Crystal record: MgSn3Zn2O6 (Cmm2)

The starting structure is that of SnO (P4/nmm), with 1/3 of the Sn replaced by Zn and 1/6 of the Sn replaced by Mg in one ordered arrangement.

Method
We optimised the atoms and lattice with plane-wave r2SCAN+D3(BJ) in VASP, keeping the symmetry. We then ran the hybrid HSE06+D3(BJ) (VASP) and SG4 (VASP) on the result. For comparison we relaxed it with rev-vdW-DF2 (VASP).

Computing times, on virtual CPUs of a shared Intel Xeon server
Method | k-points | One run
r2SCAN+D3(BJ) (VASP) | 6×6×7 | not given
r2SCAN+D3(BJ) (GPAW) | 6×6×7 | 44 min on 8 CPUs
rev-vdW-DF2 (VASP) | 6×6×7 | not given
SG4 (VASP) | 6×6×7 | not given
HSE06+D3(BJ) (VASP) | 3×3×4 | not given
One run is the wall time to compute the 12-atom cell from scratch, at fixed geometry with those k-points, plus any analysis of its bands, orbitals and charges, which differs between methods.

A machine-learned potential finds that this structure, once disturbed, distorts and gains at least 148 meV per atom. SG4 is a GGA for solids, built on the semiclassical atom's expansion to fourth order. SG4 typically makes a semiconductor's gap 1.2 eV too narrow.

Structure
The crystal is orthorhombic, Cmm2 (No. 35), with a = 5.446 Å, b = 16.338 Å, c = 4.669 Å. Its sites are O 8f (0.247, 0.0833, 0.984), 4c (1/4, 1/4, 0.005); Mg 2b (0, 1/2, 0.073); Zn 4e (0, 0.3311, 0.889); Sn 4e (0, 0.1634, 0.229), 2a (0, 0, 0.747). Mg has 4 O at 1.98 Å; Zn has 4 O at 1.98 to 2.01 Å; Sn has 4 O at 2.20 to 2.22 Å.

Properties
Property | r2SCAN+D3(BJ) | HSE06+D3(BJ) | rev-vdW-DF2 | SG4
Band gap (eV) | 0.74 | 1.19 | 0.73 | 0.55
Formation energy (eV/atom) | −1.501 | n/a | −1.487 | n/a
Volume per atom (Å³) | 17.31 | n/a | 18.09 | n/a
Harmonic-mean electron mass (m_e) | 0.598 | n/a | 0.674 | 0.586
Harmonic-mean hole mass (m_e) | 0.72 | n/a | 0.93 | 0.71

In r2SCAN+D3(BJ) the gap is indirect; the valence edge is mainly Sn s and O p.